Crystal record: Ba2CaGa3Si3H3 (R3)

This crystal was modelled from CaGaGeH (P3m1) by replacing 66.7% of the Ca by Sr in an ordered pattern, then replacing Ge by Si, then replacing Sr by Ba.

The DFT code relaxed the cell in PBEsol, with the DFT code's soft PAW datasets, plane waves to 420 eV, Gaussian smearing of 0.02 eV. A copy was also relaxed with the machine-learned potential PET-OMat-S and r2SCAN.

Computing times, on virtual CPUs of a shared Intel Xeon (Granite Rapids) server
Method | k-points | Work | Runs | Total CPU time
PBEsol | 4×4×4 | 3 cells of 12 atoms, relaxed, some with phonons, elastic constants and permittivity | 112 | 1.7 h
r2SCAN | 4×4×4 | 3 cells of 12 atoms, relaxed, some with phonons | 71 | 55 min
PET-OMat-S | n/a | 3 cells of 12 atoms, relaxed, some with phonons and elastic constants | 105 | 1.5 min
This crystal was computed as one of a series. A total includes any relaxation, mostly from another method's geometry, and further runs for band edges, spin states, other properties or references, whose cells and meshes can differ.

data_Ba2CaGa3Si3H3
_symmetry_space_group_name_H-M 'R3'
_symmetry_Int_Tables_number 146
_cell_length_a 7.246
_cell_length_b 7.246
_cell_length_c 14.916
_cell_angle_alpha 90
_cell_angle_beta 90
_cell_angle_gamma 120
loop_
_atom_site_label
_atom_site_fract_x
_atom_site_fract_y
_atom_site_fract_z
H1 0.0216 0.6627 0.0318
Ba1 0 0 0.6636
Ba2 0 0 0.9991
Ca1 0 0 0.3303
Ga1 0.0076 0.6638 0.1491
Si1 0.3277 0.0052 0.1818

Ba has 3 H at 2.54 to 2.57 Å; Ca has 3 H at 2.30 Å; Ga has 1 H at 1.75 and 3 Si at 2.45 to 2.48 Å.

Property | PBEsol | PET-OMat-S | r2SCAN
Band gap (eV) | 0.32 | n/a | 0.69
Formation energy (eV/atom) | −0.462 | −0.392 | −0.497
Volume per atom (Å³) | 18.84 | 19.90 | 19.61
Bulk modulus (GPa) | 55 | 49 | n/a
Harmonic-mean electron mass (m_e) | 0.360 | n/a | 0.307
Harmonic-mean hole mass (m_e) | 0.59 | n/a | 0.20
Shear modulus (GPa) | 42 | 39 | n/a
Debye temperature from elasticity (K) | 376 | 368 | n/a

In PBEsol the gap is indirect; the valence edge is mainly Si p and H s.

At 0 K, PBEsol finds no imaginary vibration at the zone centre.